Relaxed structures: Na3Ba2SrAsSb2

In Na3Ba2SrAsSb2, every Na atom was replaced by Li, Ag or In. Each began in the structure of Na3Ba2SrAsSb2, and the atoms and the lattice relaxed within its symmetry.

Na3Ba2SrAsSb2 (Amm2), relaxed in r2SCAN (VASP):
{"group": "Amm2", "cell": {"a": 4.916, "b": 14.315, "c": 8.391}, "sites": [["As", "2b", 0.5, 0, 0.9916], ["Ba", "4e", 0.5, 0.2015, 0.2024], ["Na", "2a", 0, 0, 0.2345], ["Na", "4d", 0, 0.1163, 0.8808], ["Sb", "4d", 0, 0.1616, 0.5027], ["Sr", "2b", 0.5, 0, 0.6021]]}

Li3Ba2SrAsSb2 (Amm2), relaxed in PBEsol (VASP):
{"group": "Amm2", "cell": {"a": 4.788, "b": 13.601, "c": 7.948}, "sites": [["As", "2b", 0.5, 0, 0.9911], ["Ba", "4e", 0.5, 0.2035, 0.2031], ["Li", "2a", 0, 0, 0.24], ["Li", "4d", 0, 0.113, 0.88], ["Sb", "4d", 0, 0.1601, 0.5016], ["Sr", "2b", 0.5, 0, 0.5994]]}

Ag3Ba2SrAsSb2 (Amm2), unstable to distortion according to a learned potential, relaxed in PBEsol (VASP):
{"group": "Amm2", "cell": {"a": 4.811, "b": 13.185, "c": 7.684}, "sites": [["Ag", "2a", 0, 0, 0.2359], ["Ag", "4d", 0, 0.1158, 0.8811], ["As", "2b", 0.5, 0, 0.9934], ["Ba", "4e", 0.5, 0.2041, 0.2038], ["Sb", "4d", 0, 0.1607, 0.5007], ["Sr", "2b", 0.5, 0, 0.5994]]}

In3Ba2SrAsSb2 (Amm2), relaxed in PBEsol (VASP):
{"group": "Amm2", "cell": {"a": 4.872, "b": 13.657, "c": 8.532}, "sites": [["As", "2b", 0.5, 0, 0.9378], ["Ba", "4e", 0.5, 0.1802, 0.1954], ["In", "2a", 0, 0, 0.2849], ["In", "4d", 0, 0.1168, 0.877], ["Sb", "4d", 0, 0.1691, 0.5216], ["Sr", "2b", 0.5, 0, 0.5891]]}

In3Ba2SrAsSb2 (Amm2), held on the lattice of Na3Ba2SrAsSb2, relaxed in r2SCAN (VASP):
{"group": "Amm2", "cell": {"a": 4.916, "b": 14.317, "c": 8.388}, "sites": [["As", "2b", 0.5, 0, 0.9355], ["Ba", "4e", 0.5, 0.179, 0.1903], ["In", "2a", 0, 0, 0.2916], ["In", "4d", 0, 0.1128, 0.8771], ["Sb", "4d", 0, 0.1655, 0.5266], ["Sr", "2b", 0.5, 0, 0.5848]]}

In3Ba2SrAsSb2 (Amm2), held on the lattice of Na3Ba2SrAsSb2, relaxed in PBEsol (VASP):
{"group": "Amm2", "cell": {"a": 4.871, "b": 14.142, "c": 8.297}, "sites": [["As", "2b", 0.5, 0, 0.9439], ["Ba", "4e", 0.5, 0.1829, 0.1936], ["In", "2a", 0, 0, 0.2716], ["In", "4d", 0, 0.1149, 0.8815], ["Sb", "4d", 0, 0.1658, 0.5234], ["Sr", "2b", 0.5, 0, 0.5875]]}
